Relaxed structures: CaMg2Cu2

One point defect at a time was put into CaMg2Cu2: Mg-on-Cu antisite; B interstitial. The perfect cell has 45 atoms. Its lattice was held, and the atoms relaxed.

CaMg2Cu2 (C2/m), relaxed in PBEsol:
{"group": "C2/m", "cell": {"a": 10.309, "b": 4.03, "c": 5.186, "beta": 104.69}, "sites": [["Ca", "2a", 0, 0, 0], ["Cu", "4i", 0.2263, 0.5, 0.1097], ["Mg", "4i", 0.1544, 0.5, 0.576]]}

A neutral Mg-on-Cu antisite in CaMg2Cu2 (C2/m), 45-atom cell, relaxed in r2SCAN:
45
Lattice="6.5408 -6.0905 -5.0239 -6.5408 -6.0905 5.0239 -9.0601 0 -5.0608" pbc="T T T"
Ca -2.509 -6.09 -10.002
Mg 0.577 -6.09 -8.091
Mg -4.72 -8.106 -7.939
Mg -4.72 -4.075 -7.939
Mg -0.902 -6.09 -5.682
Cu -6.1 -8.115 -5.612
Cu -6.1 -4.066 -5.612
Ca -3.962 -6.09 -4.986
Cu -6.849 -10.136 -4.521
Cu -1.668 -8.198 -4.473
Cu -6.878 -6.09 -4.52
Cu 3.544 -6.09 -4.474
Cu -1.668 -3.983 -4.473
Cu -6.849 -2.045 -4.521
Mg -0.836 -10.195 -2.879
Mg -6.016 -8.095 -2.921
Mg -11.219 -6.09 -2.932
Mg -6.016 -4.086 -2.921
Mg -0.836 -1.986 -2.879
Mg -0.877 -6.09 -2.842
Mg -8.272 -9.916 -2.23
Mg -8.207 -6.09 -2.156
Mg -8.272 -2.265 -2.23
Mg -3.001 -8.134 -2.127
Mg 2.156 -6.09 -2.149
Mg -3.001 -4.047 -2.127
Cu -12.628 -6.09 -0.629
Cu -2.193 -10.159 -0.534
Cu -7.386 -8.082 -0.547
Cu -2.219 -6.09 -0.541
Cu -7.386 -4.099 -0.547
Cu -2.193 -2.022 -0.534
Ca -5.136 -10.048 0.031
Ca -10.411 -8.114 -0.038
Ca -0.006 -8.108 -0.042
Ca -5.177 -6.09 -0.001
Ca -10.411 -4.067 -0.038
Ca -0.006 -4.073 -0.042
Ca -5.136 -2.133 0.031
Cu -8.206 -6.09 0.547
Cu -2.952 -8.119 0.561
Cu -2.952 -4.062 0.561
Mg -4.347 -8.108 2.893
Mg -9.573 -6.09 2.908
Mg -4.347 -4.073 2.893

A neutral Mg-on-Cu antisite in CaMg2Cu2 (C2/m), 45-atom cell, relaxed in PBEsol:
45
Lattice="6.4823 -6.0446 -4.9994 -6.4823 -6.0446 4.9994 -8.9815 0 -5.0393" pbc="T T T"
Ca -2.491 -6.045 -9.962
Mg 0.589 -6.045 -8.057
Mg -4.671 -8.038 -7.901
Mg -4.671 -4.051 -7.901
Mg -0.877 -6.045 -5.664
Cu -6.036 -8.053 -5.588
Cu -6.036 -4.037 -5.588
Ca -3.926 -6.045 -4.965
Cu -6.802 -10.061 -4.5
Cu -1.667 -8.132 -4.453
Cu -6.83 -6.045 -4.493
Cu 3.495 -6.045 -4.452
Cu -1.667 -3.957 -4.453
Cu -6.802 -2.028 -4.5
Mg -0.816 -10.116 -2.864
Mg -5.949 -8.038 -2.905
Mg -11.105 -6.045 -2.916
Mg -5.949 -4.051 -2.905
Mg -0.816 -1.974 -2.864
Mg -0.86 -6.045 -2.827
Mg -8.217 -9.837 -2.227
Mg -8.217 -2.253 -2.227
Mg -2.988 -8.074 -2.119
Mg -8.144 -6.045 -2.147
Mg 2.12 -6.045 -2.139
Mg -2.988 -4.015 -2.119
Cu -12.511 -6.045 -0.634
Cu -2.163 -10.083 -0.535
Cu -7.309 -8.024 -0.548
Cu -2.19 -6.045 -0.54
Cu -7.309 -4.065 -0.548
Cu -2.163 -2.006 -0.535
Ca -5.087 -9.969 0.033
Ca -10.32 -8.053 -0.041
Ca -0.006 -8.048 -0.044
Ca -5.13 -6.045 0.003
Ca -10.32 -4.037 -0.041
Ca -0.006 -4.041 -0.044
Ca -5.087 -2.12 0.033
Cu -8.145 -6.045 0.545
Cu -2.933 -8.058 0.563
Cu -2.933 -4.031 0.563
Mg -4.321 -8.051 2.875
Mg -9.499 -6.045 2.889
Mg -4.321 -4.038 2.875

A neutral B interstitial in CaMg2Cu2 (C2/m), 45-atom cell, relaxed in r2SCAN:
46
Lattice="6.5408 -6.0905 -5.0239 -6.5408 -6.0905 5.0239 -9.0601 0 -5.0608" pbc="T T T"
Ca -2.598 -6.124 -9.804
Mg 0.54 -6.008 -7.996
Mg -4.541 -8.068 -7.867
Mg -4.673 -4.12 -7.855
Cu -5.981 -8.116 -5.486
Cu -0.823 -6.069 -5.538
Cu -6.032 -4.112 -5.497
Ca 1.386 -4.06 -4.957
Cu -6.755 -10.417 -4.86
Ca -9.033 -8.133 -4.929
Ca -3.748 -6.101 -4.93
Ca -9.017 -4.081 -4.949
Cu -6.745 -1.939 -4.495
Cu -1.537 -8.164 -4.407
Cu -6.764 -6.126 -4.383
Cu 3.553 -6.115 -4.402
Cu -1.547 -4.023 -4.394
Mg -6.01 -8.303 -2.896
Mg -6 -4.033 -2.872
Mg -0.739 -10.289 -2.819
Mg -0.782 -6.131 -2.845
Mg -0.702 -1.861 -2.817
Mg -11.451 -5.983 -2.736
Mg 2.131 -9.554 -2.311
Mg -8.196 -10.169 -2.076
Mg -2.921 -8.176 -2.051
Mg -8.188 -6.127 -2.107
Mg -2.895 -4.026 -2.083
Mg -8.109 -2.009 -2.074
Mg 2.221 -6.146 -2.038
Cu -7.383 -8.131 -0.532
B -12.822 -6.262 -0.462
Cu -7.383 -4.083 -0.534
Cu -2.181 -2.015 -0.487
Cu -2.196 -10.165 -0.439
Cu -2.172 -6.084 -0.448
Ca -5.176 -1.971 -0.144
Ca -10.381 -8.075 0.028
Ca -5.142 -6.092 -0.007
Ca -10.336 -4.084 0.034
Cu -8.169 -6.101 0.555
Cu -2.92 -4.021 0.592
Cu -2.897 -8.113 0.66
Mg -9.53 -6.067 2.95
Mg -4.262 -8.254 2.991
Cu -5.078 -5.833 3.051

A neutral B interstitial in CaMg2Cu2 (C2/m), 45-atom cell, relaxed in PBEsol:
46
Lattice="6.4823 -6.0446 -4.9994 -6.4823 -6.0446 4.9994 -8.9815 0 -5.0393" pbc="T T T"
Ca -2.579 -6.078 -9.759
Mg 0.554 -5.981 -7.948
Mg -4.499 -8.008 -7.825
Mg -4.602 -4.088 -7.818
Cu -5.917 -8.051 -5.46
Cu -0.801 -6.024 -5.517
Cu -5.955 -4.078 -5.467
Ca -8.949 -8.067 -4.912
Ca -3.715 -6.05 -4.904
Ca -8.937 -4.045 -4.928
Ca 1.374 -4.03 -4.945
Cu -6.711 -10.325 -4.793
Cu -6.7 -1.914 -4.491
Cu -1.54 -8.095 -4.386
Cu -6.719 -6.072 -4.36
Cu 3.509 -6.064 -4.377
Cu -1.547 -3.991 -4.381
Mg -5.939 -8.216 -2.876
Mg -5.93 -3.995 -2.852
Mg -0.732 -10.204 -2.806
Mg -0.762 -6.069 -2.83
Mg -0.683 -1.858 -2.804
Mg -11.346 -5.952 -2.716
Mg 2.118 -9.519 -2.273
Mg -8.114 -10.092 -2.087
Mg -8.146 -6.068 -2.104
Mg -2.888 -3.995 -2.076
Mg -8.049 -1.999 -2.071
Mg -2.909 -8.101 -2.049
Mg 2.192 -6.085 -2.025
Cu -7.308 -8.064 -0.538
B -12.717 -6.19 -0.479
Cu -7.31 -4.049 -0.531
Cu -2.152 -2 -0.485
Cu -2.164 -10.088 -0.448
Cu -2.136 -6.038 -0.447
Ca -5.128 -1.964 -0.116
Ca -10.29 -8.009 0.017
Ca -5.097 -6.046 -0.018
Ca -10.255 -4.061 0.028
Cu -8.104 -6.055 0.558
Cu -2.904 -3.995 0.596
Cu -2.88 -8.055 0.653
Mg -9.457 -6.032 2.93
Mg -4.232 -8.23 2.959
Cu -5.074 -5.839 3.007
